Relaxed structures: WTiC2

In WTiC2, every Ti atom was replaced by V, Zr or Mo. Each began in the structure of WTiC2, and the atoms and the lattice relaxed within its symmetry.

WTiC2 (P-6), relaxed in PBEsol (our DFT code):
{"group": "P-6", "cell": {"a": 5.131, "c": 5.789}, "sites": [["C", "6l", 0.4102, 0.0017, 0.2507], ["Ti", "1d", "1/3", "2/3", 0.5], ["Ti", "2g", 0, 0, 0.2348], ["W", "1c", "1/3", "2/3", 0], ["W", "1e", "2/3", "1/3", 0], ["W", "1f", "2/3", "1/3", 0.5]]}

WTiC2 (P-6), relaxed in optB86b-vdW (VASP):
{"group": "P-6", "cell": {"a": 5.175, "c": 5.805}, "sites": [["C", "6l", 0.4075, 0.0018, 0.251], ["Ti", "1d", "1/3", "2/3", 0.5], ["Ti", "2g", 0, 0, 0.2334], ["W", "1c", "1/3", "2/3", 0], ["W", "1e", "2/3", "1/3", 0], ["W", "1f", "2/3", "1/3", 0.5]]}

WTiC2 (P-6), relaxed in r2SCAN+SOC (our DFT code):
{"group": "P-6", "cell": {"a": 5.182, "c": 5.779}, "sites": [["C", "6l", 0.4069, 0.0026, 0.251], ["Ti", "1d", "1/3", "2/3", 0.5], ["Ti", "2g", 0, 0, 0.2321], ["W", "1c", "1/3", "2/3", 0], ["W", "1e", "2/3", "1/3", 0], ["W", "1f", "2/3", "1/3", 0.5]]}

WTiC2 (P-6), relaxed in MS-PBEl (VASP):
{"group": "P-6", "cell": {"a": 5.181, "c": 5.815}, "sites": [["C", "6l", 0.4102, 0.0023, 0.2507], ["Ti", "1d", "1/3", "2/3", 0.5], ["Ti", "2g", 0, 0, 0.2334], ["W", "1c", "1/3", "2/3", 0], ["W", "1e", "2/3", "1/3", 0], ["W", "1f", "2/3", "1/3", 0.5]]}

WTiC2 (P-6), relaxed in HSE03 (our DFT code):
{"group": "P-6", "cell": {"a": 5.156, "c": 5.774}, "sites": [["C", "6l", 0.4082, 0.0022, 0.2518], ["Ti", "1d", "1/3", "2/3", 0.5], ["Ti", "2g", 0, 0, 0.2301], ["W", "1c", "1/3", "2/3", 0], ["W", "1e", "2/3", "1/3", 0], ["W", "1f", "2/3", "1/3", 0.5]]}

WTiC2 (P-6), relaxed in HSE06 (our DFT code):
{"group": "P-6", "cell": {"a": 5.154, "c": 5.769}, "sites": [["C", "6l", 0.4078, 0.0023, 0.252], ["Ti", "1d", "1/3", "2/3", 0.5], ["Ti", "2g", 0, 0, 0.2293], ["W", "1c", "1/3", "2/3", 0], ["W", "1e", "2/3", "1/3", 0], ["W", "1f", "2/3", "1/3", 0.5]]}

WVC2 (P-6), relaxed in PBEsol (our DFT code):
{"group": "P-6", "cell": {"a": 5.062, "c": 5.635}, "sites": [["C", "6l", 0.0031, 0.3849, 0.2534], ["V", "1d", "1/3", "2/3", 0.5], ["V", "2g", 0, 0, 0.2499], ["W", "1c", "1/3", "2/3", 0], ["W", "1e", "2/3", "1/3", 0], ["W", "1f", "2/3", "1/3", 0.5]]}

WVC2 (P-6), relaxed in optB86b-vdW (VASP):
{"group": "P-6", "cell": {"a": 5.096, "c": 5.666}, "sites": [["C", "6l", 0.0031, 0.384, 0.2535], ["V", "1d", "1/3", "2/3", 0.5], ["V", "2g", 0, 0, 0.2497], ["W", "1c", "1/3", "2/3", 0], ["W", "1e", "2/3", "1/3", 0], ["W", "1f", "2/3", "1/3", 0.5]]}

WVC2 (P-6), relaxed in r2SCAN+SOC (our DFT code):
{"group": "P-6", "cell": {"a": 5.092, "c": 5.652}, "sites": [["C", "6l", 0.0025, 0.3832, 0.253], ["V", "1d", "1/3", "2/3", 0.5], ["V", "2g", 0, 0, 0.2496], ["W", "1c", "1/3", "2/3", 0], ["W", "1e", "2/3", "1/3", 0], ["W", "1f", "2/3", "1/3", 0.5]]}

WVC2 (P-6), relaxed in MS-PBEl (VASP):
{"group": "P-6", "cell": {"a": 5.106, "c": 5.658}, "sites": [["C", "6l", 0.0028, 0.3853, 0.2532], ["V", "1d", "1/3", "2/3", 0.5], ["V", "2g", 0, 0, 0.2495], ["W", "1c", "1/3", "2/3", 0], ["W", "1e", "2/3", "1/3", 0], ["W", "1f", "2/3", "1/3", 0.5]]}

WVC2 (P-6), relaxed in HSE03 (our DFT code):
{"group": "P-6", "cell": {"a": 5.061, "c": 5.64}, "sites": [["C", "6l", 0.0034, 0.3834, 0.2536], ["V", "1d", "1/3", "2/3", 0.5], ["V", "2g", 0, 0, 0.2501], ["W", "1c", "1/3", "2/3", 0], ["W", "1e", "2/3", "1/3", 0], ["W", "1f", "2/3", "1/3", 0.5]]}

WVC2 (P-6), relaxed in HSE06 (our DFT code):
{"group": "P-6", "cell": {"a": 5.057, "c": 5.638}, "sites": [["C", "6l", 0.0034, 0.3833, 0.2537], ["V", "1d", "1/3", "2/3", 0.5], ["V", "2g", 0, 0, 0.2503], ["W", "1c", "1/3", "2/3", 0], ["W", "1e", "2/3", "1/3", 0], ["W", "1f", "2/3", "1/3", 0.5]]}

WZrC2 (P-6), relaxed in PBEsol (our DFT code):
{"group": "P-6", "cell": {"a": 5.236, "c": 6.038}, "sites": [["C", "6l", 0.4468, 0.0079, 0.2425], ["W", "1c", "1/3", "2/3", 0], ["W", "1e", "2/3", "1/3", 0], ["W", "1f", "2/3", "1/3", 0.5], ["Zr", "1d", "1/3", "2/3", 0.5], ["Zr", "2g", 0, 0, 0.2428]]}

WZrC2 (P-6), relaxed in optB86b-vdW (VASP):
{"group": "P-6", "cell": {"a": 5.281, "c": 6.057}, "sites": [["C", "6l", 0.4435, 0.0079, 0.2423], ["W", "1c", "1/3", "2/3", 0], ["W", "1e", "2/3", "1/3", 0], ["W", "1f", "2/3", "1/3", 0.5], ["Zr", "1d", "1/3", "2/3", 0.5], ["Zr", "2g", 0, 0, 0.243]]}

WZrC2 (P-6), relaxed in r2SCAN+SOC (our DFT code):
{"group": "P-6", "cell": {"a": 5.302, "c": 6.021}, "sites": [["C", "6l", 0.4414, 0.0084, 0.2415], ["W", "1c", "1/3", "2/3", 0], ["W", "1e", "2/3", "1/3", 0], ["W", "1f", "2/3", "1/3", 0.5], ["Zr", "1d", "1/3", "2/3", 0.5], ["Zr", "2g", 0, 0, 0.2434]]}

WZrC2 (P-6), relaxed in MS-PBEl (VASP):
{"group": "P-6", "cell": {"a": 5.284, "c": 6.059}, "sites": [["C", "6l", 0.4434, 0.0082, 0.2424], ["W", "1c", "1/3", "2/3", 0], ["W", "1e", "2/3", "1/3", 0], ["W", "1f", "2/3", "1/3", 0.5], ["Zr", "1d", "1/3", "2/3", 0.5], ["Zr", "2g", 0, 0, 0.2425]]}

WZrC2 (P-6), relaxed in HSE03 (our DFT code):
{"group": "P-6", "cell": {"a": 5.259, "c": 6.031}, "sites": [["C", "6l", 0.4464, 0.0082, 0.2422], ["W", "1c", "1/3", "2/3", 0], ["W", "1e", "2/3", "1/3", 0], ["W", "1f", "2/3", "1/3", 0.5], ["Zr", "1d", "1/3", "2/3", 0.5], ["Zr", "2g", 0, 0, 0.2434]]}

WZrC2 (P-6), relaxed in HSE06 (our DFT code):
{"group": "P-6", "cell": {"a": 5.253, "c": 6.033}, "sites": [["C", "6l", 0.4467, 0.0082, 0.2424], ["W", "1c", "1/3", "2/3", 0], ["W", "1e", "2/3", "1/3", 0], ["W", "1f", "2/3", "1/3", 0.5], ["Zr", "1d", "1/3", "2/3", 0.5], ["Zr", "2g", 0, 0, 0.2433]]}

WMoC2 (P-6), relaxed in r2SCAN (our DFT code):
{"group": "P-6", "cell": {"a": 5.194, "c": 5.684}, "sites": [["C", "6l", 0.3875, 0.0006, 0.2495], ["Mo", "1d", "1/3", "2/3", 0.5], ["Mo", "2g", 0, 0, 0.2492], ["W", "1c", "1/3", "2/3", 0], ["W", "1e", "2/3", "1/3", 0], ["W", "1f", "2/3", "1/3", 0.5]]}

WMoC2 (P-6), relaxed in PBEsol (our DFT code):
{"group": "P-6", "cell": {"a": 5.163, "c": 5.665}, "sites": [["C", "6l", 0.3886, 0.0002, 0.2498], ["Mo", "1d", "1/3", "2/3", 0.5], ["Mo", "2g", 0, 0, 0.2497], ["W", "1c", "1/3", "2/3", 0], ["W", "1e", "2/3", "1/3", 0], ["W", "1f", "2/3", "1/3", 0.5]]}

WMoC2 (P-6), relaxed in optB86b-vdW (VASP):
{"group": "P-6", "cell": {"a": 5.197, "c": 5.698}, "sites": [["C", "6l", 0.3879, 0.0002, 0.2498], ["Mo", "1d", "1/3", "2/3", 0.5], ["Mo", "2g", 0, 0, 0.2496], ["W", "1c", "1/3", "2/3", 0], ["W", "1e", "2/3", "1/3", 0], ["W", "1f", "2/3", "1/3", 0.5]]}

WMoC2 (P-6), relaxed in r2SCAN+SOC (our DFT code):
{"group": "P-6", "cell": {"a": 5.193, "c": 5.683}, "sites": [["C", "6l", 0.3875, 0.0006, 0.2494], ["Mo", "1d", "1/3", "2/3", 0.5], ["Mo", "2g", 0, 0, 0.2491], ["W", "1c", "1/3", "2/3", 0], ["W", "1e", "2/3", "1/3", 0], ["W", "1f", "2/3", "1/3", 0.5]]}

WMoC2 (P-6), relaxed in MS-PBEl (VASP):
{"group": "P-6", "cell": {"a": 5.195, "c": 5.691}, "sites": [["C", "6l", 0.3881, 0.0004, 0.2496], ["Mo", "1d", "1/3", "2/3", 0.5], ["Mo", "2g", 0, 0, 0.2494], ["W", "1c", "1/3", "2/3", 0], ["W", "1e", "2/3", "1/3", 0], ["W", "1f", "2/3", "1/3", 0.5]]}

WMoC2 (P-6), relaxed in HSE03 (our DFT code):
{"group": "P-6", "cell": {"a": 5.163, "c": 5.665}, "sites": [["C", "6l", 0.3873, 0.0001, 0.2498], ["Mo", "1d", "1/3", "2/3", 0.5], ["Mo", "2g", 0, 0, 0.2492], ["W", "1c", "1/3", "2/3", 0], ["W", "1e", "2/3", "1/3", 0], ["W", "1f", "2/3", "1/3", 0.5]]}

WMoC2 (P-6), relaxed in HSE06 (our DFT code):
{"group": "P-6", "cell": {"a": 5.159, "c": 5.662}, "sites": [["C", "6l", 0.3873, 0.0001, 0.2498], ["Mo", "1d", "1/3", "2/3", 0.5], ["Mo", "2g", 0, 0, 0.2491], ["W", "1c", "1/3", "2/3", 0], ["W", "1e", "2/3", "1/3", 0], ["W", "1f", "2/3", "1/3", 0.5]]}

WZrC2 (P-6), held on the lattice of WTiC2, relaxed in r2SCAN (our DFT code):
{"group": "P-6", "cell": {"a": 5.183, "c": 5.781}, "sites": [["C", "6l", 0.4399, 0.0077, 0.2429], ["W", "1c", "1/3", "2/3", 0], ["W", "1e", "2/3", "1/3", 0], ["W", "1f", "2/3", "1/3", 0.5], ["Zr", "1d", "1/3", "2/3", 0.5], ["Zr", "2g", 0, 0, 0.2426]]}

WZrC2 (P-6), held on the lattice of WTiC2, relaxed in PBEsol (our DFT code):
{"group": "P-6", "cell": {"a": 5.131, "c": 5.789}, "sites": [["C", "6l", 0.4437, 0.0072, 0.2436], ["W", "1c", "1/3", "2/3", 0], ["W", "1e", "2/3", "1/3", 0], ["W", "1f", "2/3", "1/3", 0.5], ["Zr", "1d", "1/3", "2/3", 0.5], ["Zr", "2g", 0, 0, 0.2429]]}

WZrC2 (P-6), held on the lattice of WTiC2, relaxed in optB86b-vdW (VASP):
{"group": "P-6", "cell": {"a": 5.175, "c": 5.804}, "sites": [["C", "6l", 0.4403, 0.0073, 0.2434], ["W", "1c", "1/3", "2/3", 0], ["W", "1e", "2/3", "1/3", 0], ["W", "1f", "2/3", "1/3", 0.5], ["Zr", "1d", "1/3", "2/3", 0.5], ["Zr", "2g", 0, 0, 0.243]]}

WZrC2 (P-6), held on the lattice of WTiC2, relaxed in r2SCAN+SOC (our DFT code):
{"group": "P-6", "cell": {"a": 5.182, "c": 5.78}, "sites": [["C", "6l", 0.4397, 0.0077, 0.2428], ["W", "1c", "1/3", "2/3", 0], ["W", "1e", "2/3", "1/3", 0], ["W", "1f", "2/3", "1/3", 0.5], ["Zr", "1d", "1/3", "2/3", 0.5], ["Zr", "2g", 0, 0, 0.2429]]}

WZrC2 (P-6), held on the lattice of WTiC2, relaxed in MS-PBEl (VASP):
{"group": "P-6", "cell": {"a": 5.182, "c": 5.815}, "sites": [["C", "6l", 0.4408, 0.0075, 0.2434], ["W", "1c", "1/3", "2/3", 0], ["W", "1e", "2/3", "1/3", 0], ["W", "1f", "2/3", "1/3", 0.5], ["Zr", "1d", "1/3", "2/3", 0.5], ["Zr", "2g", 0, 0, 0.2426]]}

WZrC2 (P-6), held on the lattice of WTiC2, relaxed in HSE03 (our DFT code):
{"group": "P-6", "cell": {"a": 5.155, "c": 5.775}, "sites": [["C", "6l", 0.4433, 0.0075, 0.2434], ["W", "1c", "1/3", "2/3", 0], ["W", "1e", "2/3", "1/3", 0], ["W", "1f", "2/3", "1/3", 0.5], ["Zr", "1d", "1/3", "2/3", 0.5], ["Zr", "2g", 0, 0, 0.2431]]}

WZrC2 (P-6), held on the lattice of WTiC2, relaxed in HSE06 (our DFT code):
{"group": "P-6", "cell": {"a": 5.153, "c": 5.772}, "sites": [["C", "6l", 0.4435, 0.0076, 0.2435], ["W", "1c", "1/3", "2/3", 0], ["W", "1e", "2/3", "1/3", 0], ["W", "1f", "2/3", "1/3", 0.5], ["Zr", "1d", "1/3", "2/3", 0.5], ["Zr", "2g", 0, 0, 0.243]]}
